Relaxed structures: WMoC

One point defect at a time was put into WMoC: Mo vacancy; W vacancy; W interstitial. The perfect cell has 27 atoms. Its lattice was held, and the atoms relaxed.

A neutral Mo vacancy in WMoC (P3m1), 27-atom cell, relaxed in PBEsol (VASP):
{"group": "R3m", "cell": {"a": 9.102, "c": 13.915}, "sites": [["C", "9b", 0.2165, 0.1083, 0.2805], ["C", "9b", 0.2204, 0.4408, 0.6106], ["C", "9b", 0.2215, 0.4431, 0.2774], ["Mo", "3a", 0, 0, 0.0287], ["Mo", "3a", 0, 0, 0.6949], ["Mo", "18c", 0.0027, 0.3344, 0.0272], ["W", "9b", 0.1087, 0.2174, 0.1944], ["W", "9b", 0.1098, 0.2196, 0.8608], ["W", "9b", 0.11, 0.555, 0.1935]]}

A neutral W vacancy in WMoC (P3m1), 27-atom cell, relaxed in PBEsol (VASP):
{"group": "R3m", "cell": {"a": 9.102, "c": 13.915}, "sites": [["C", "9b", 0.1082, 0.5541, 0.0558], ["C", "9b", 0.1084, 0.2168, 0.0528], ["C", "9b", 0.1098, 0.5549, 0.39], ["Mo", "9b", 0.2177, 0.1089, 0.1391], ["Mo", "9b", 0.2196, 0.1098, 0.4728], ["Mo", "9b", 0.2201, 0.4402, 0.4726], ["W", "3a", 0, 0, 0.3042], ["W", "3a", 0, 0, 0.6396], ["W", "18c", 0.0016, 0.3316, 0.9726]]}

A neutral W interstitial in WMoC (P3m1), 27-atom cell, relaxed in PBEsol (VASP):
{"group": "R3m", "cell": {"a": 9.102, "c": 13.915}, "sites": [["C", "3a", 0, 0, 0.1827], ["C", "3a", 0, 0, 0.3476], ["C", "3a", 0, 0, 0.8408], ["C", "18c", 0.0002, 0.3318, 0.8392], ["Mo", "9b", 0.0432, 0.5216, 0.2697], ["Mo", "9b", 0.098, 0.549, 0.9283], ["Mo", "9b", 0.1077, 0.2154, 0.9277], ["W", "3a", 0, 0, 0.5888], ["W", "9b", 0.2147, 0.1073, 0.0971], ["W", "9b", 0.2198, 0.1099, 0.7541], ["W", "9b", 0.2211, 0.4423, 0.0897]]}
